La6In2N (Fm-3m)

This crystal was derived from Sc6In2N (Fm-3m) by replacing Sc by La.

We optimised the atoms and lattice with plane-wave PBEsol in VASP, keeping the symmetry. We then ran the hybrid HSE06 (VASP) on the result. For comparison we relaxed it with the machine-learned potential PET-OMat-S and TM (VASP).

Computing times, on virtual CPUs of a shared AMD EPYC server
Method | k-points | One run
PBEsol (VASP) | 6×6×6 | 6.1 min on 1 CPU
TM (VASP) | 6×6×6 | 3.5 min on 8 CPUs
HSE06 (VASP) | 6×6×6 | 26 min on 16 CPUs
PET-OMat-S | n/a | under 1 s on 1 CPU
One run is the wall time to compute the 9-atom cell from scratch, at fixed geometry with those k-points, plus any analysis of its bands, orbitals and charges, which differs between methods. HSE06 (VASP) takes its exact exchange from every second k-point along each axis.

HSE06 tends to make a metal's bands too wide and its moments too large, so a GGA is often nearer to measurement. TM is Tao and Mo's meta-GGA, which comes from an expansion of the density matrix. The density of states is a broadened average over interpolated bands, and can be 20% or more from the value at the Fermi level itself.

The crystal is cubic (Fm-3m). Its primitive cell in extended XYZ format, in Å:
9
Lattice="0 4.1197 5.8261 -3.5677 -2.0598 5.8261 3.5677 -2.0598 5.8261" pbc="T T T"
N 0 0 0
La 0 2.103 7.252
La 0 -2.103 10.226
La -1.822 -1.052 7.252
La 1.822 1.052 10.226
La 1.822 -1.052 7.252
La -1.822 1.052 10.226
In 0 0 4.37
In 0 0 13.109

Property | Method and value
Formation energy (eV/atom) | PBEsol gives −0.612, PET-OMat-S gives −0.580, TM gives −0.621
Volume per atom (Å³) | PBEsol gives 28.54, PET-OMat-S gives 30.29, TM gives 29.30
Bulk modulus (GPa) | PBEsol gives 43, PET-OMat-S gives 39
Density of states at E_F (states/eV per atom) | PBEsol gives 0.93, HSE06 gives 0.60, TM gives 0.91
Shear modulus (GPa) | PBEsol gives 27, PET-OMat-S gives 19
Debye temperature from elasticity (K) | PBEsol gives 214, PET-OMat-S gives 182
Highest phonon at Γ (cm⁻¹) | PET-OMat-S gives 274

It has no band gap in PBEsol, and the states at the Fermi level are mainly La d. It has none in HSE06 either.

At 0 K, PBEsol in the program Quantum ESPRESSO finds no imaginary vibration at the zone centre.